Relaxed structures: HfZrNbN3

Biaxial strain was applied to HfZrNbN3 in the (0001) plane. Positive strain is tensile. The atoms and the rest of the lattice relaxed, so that the only stress is the imposed one.

HfZrNbN3 (P3m1), relaxed in PBE (Quantum ESPRESSO):
{"group": "P3m1", "cell": {"a": 3.204, "c": 7.805}, "sites": [["Hf", "1b", "1/3", "2/3", 0.506], ["N", "1a", 0, 0, 0.6659], ["N", "1b", "1/3", "2/3", 0.9938], ["N", "1c", "2/3", "1/3", 0.3397], ["Nb", "1c", "2/3", "1/3", 0.8343], ["Zr", "1a", 0, 0, 0.1604]]}

HfZrNbN3 (P3m1), +0.5% biaxial strain in the (0001) plane, relaxed in PBE (Quantum ESPRESSO):
{"group": "P3m1", "cell": {"a": 3.221, "c": 7.769}, "sites": [["Hf", "1b", "1/3", "2/3", 0.5063], ["N", "1a", 0, 0, 0.6658], ["N", "1b", "1/3", "2/3", 0.9939], ["N", "1c", "2/3", "1/3", 0.3396], ["Nb", "1c", "2/3", "1/3", 0.8344], ["Zr", "1a", 0, 0, 0.16]]}

HfZrNbN3 (P3m1), +1% biaxial strain in the (0001) plane, relaxed in PBE (Quantum ESPRESSO):
{"group": "P3m1", "cell": {"a": 3.237, "c": 7.735}, "sites": [["Hf", "1b", "1/3", "2/3", 0.5066], ["N", "1a", 0, 0, 0.6658], ["N", "1b", "1/3", "2/3", 0.994], ["N", "1c", "2/3", "1/3", 0.3395], ["Nb", "1c", "2/3", "1/3", 0.8345], ["Zr", "1a", 0, 0, 0.1596]]}

HfZrNbN3 (P3m1), +1.5% biaxial strain in the (0001) plane, relaxed in PBE (Quantum ESPRESSO):
{"group": "P3m1", "cell": {"a": 3.253, "c": 7.7}, "sites": [["Hf", "1b", "1/3", "2/3", 0.5069], ["N", "1a", 0, 0, 0.6657], ["N", "1b", "1/3", "2/3", 0.9941], ["N", "1c", "2/3", "1/3", 0.3394], ["Nb", "1c", "2/3", "1/3", 0.8346], ["Zr", "1a", 0, 0, 0.1592]]}

HfZrNbN3 (P3m1), +1.5% biaxial strain in the (0001) plane, other dimensions held, relaxed in PBE (Quantum ESPRESSO):
{"group": "P3m1", "cell": {"a": 3.253, "c": 7.804}, "sites": [["Hf", "1b", "1/3", "2/3", 0.5067], ["N", "1a", 0, 0, 0.6653], ["N", "1b", "1/3", "2/3", 0.9941], ["N", "1c", "2/3", "1/3", 0.3398], ["Nb", "1c", "2/3", "1/3", 0.8347], ["Zr", "1a", 0, 0, 0.1594]]}
